Computed properties of Cs6AgAu3I2 (C2)

Cs6AgAu3I2 was built from Cs3Au2I (Immm) by rearranging the I and Au atoms into a pattern of space group C2/c, then replacing 25% of the Au by Ag in an ordered pattern.

VASP relaxed the cell in HSE06, with PBE PAW potentials (Ag, I_GW, Cs_sv, Au), a 450 eV cutoff, Gaussian smearing of 0.02 eV, 25% exact exchange screened at 0.2 1/Å, and energies, forces and stresses corrected to twice the k-points along each axis by r2SCAN's change. A copy was also relaxed with r2SCAN (VASP).

Computing times, on virtual CPUs of a shared Intel Xeon server
Method | k-points | One run
HSE06 (VASP) | 2×2×2 | 5.6 min on 16 CPUs
r2SCAN (VASP) | 4×4×3 | 4.2 min on 8 CPUs
mTASK (VASP) | 4×4×3 | 5.2 min on 6 CPUs
PBE0 (VASP) | 2×2×2 | 4.2 min on 16 CPUs
One run is the wall time to compute the 12-atom cell from scratch, at fixed geometry with those k-points, plus any analysis of its bands, orbitals and charges, which differs between methods. Semilocal runs correct the energies, forces and stresses of HSE06 (VASP) for a coarse k-mesh, and a single run's time leaves them out.

Spin-orbit coupling is left out of the properties listed below, though the crystal holds I. The formation energy's elemental references include the I2 molecule. The HSE06 k-mesh is coarse, which can put its gap about 0.05 eV off.

Property | HSE06 | r2SCAN
Band gap (eV) | 2.33 | 2.12
Formation energy (eV/atom) | −0.688 | −0.753
Volume per atom (Å³) | 56.06 | 53.14
Harmonic-mean hole mass (m_e) | 2.34 | n/a

In HSE06 the gap is direct in this ordered cell; the valence edge is mainly Ag s. mTASK in the program VASP disagrees on the band gap, giving 4.05 eV. PBE0 typically makes a semiconductor's gap 0.5 eV too wide. The hybrid PBE0 in the program VASP disagrees on the band gap, giving 3.00 eV.

At 0 K, the machine-learned potential SevenNet-l3i5 finds a vibration that is very soft or unstable.

data_Cs6AgAu3I2
_symmetry_space_group_name_H-M 'C2'
_symmetry_Int_Tables_number 5
_cell_length_a 9.382
_cell_length_b 16.244
_cell_length_c 9.37
_cell_angle_alpha 90
_cell_angle_beta 109.57
_cell_angle_gamma 90
loop_
_atom_site_label
_atom_site_fract_x
_atom_site_fract_y
_atom_site_fract_z
I1 0 0.7521 0
Ag1 0 0.2499 0.5
Cs1 0.2454 0.2465 0.2461
Cs2 0.2443 0.5794 0.2464
Cs3 0.2457 0.424 0.7541
Au1 0 0.4157 0
I2 0 0.9144 0.5
Au2 0 0.0831 0
Au3 0 0.5848 0.5